Relaxed structures: SmCd

Films of SmCd with (110) faces were cut to different thicknesses. Each has the bulk's composition, and bare surfaces. The in-plane lattice was held at the bulk's, and all atoms relaxed.

SmCd (Pm-3m), spin-polarized, relaxed in PBEsol (VASP):
{"group": "Pm-3m", "cell": {"a": 3.813}, "sites": [["Cd", "1a", 0, 0, 0], ["Sm", "1b", 0.5, 0.5, 0.5]]}

The (110) surface of SmCd (Pm-3m), 5.4 Å film, spin-polarized, relaxed in PBEsol (VASP):
4
Lattice="3.8129 0 0 0 5.3922 0 0 0 15.6958" pbc="T T F"
Sm 1.906 0 6.468
Cd 0 2.696 6.67
Cd 0 0 9.026
Sm 1.906 2.696 9.228
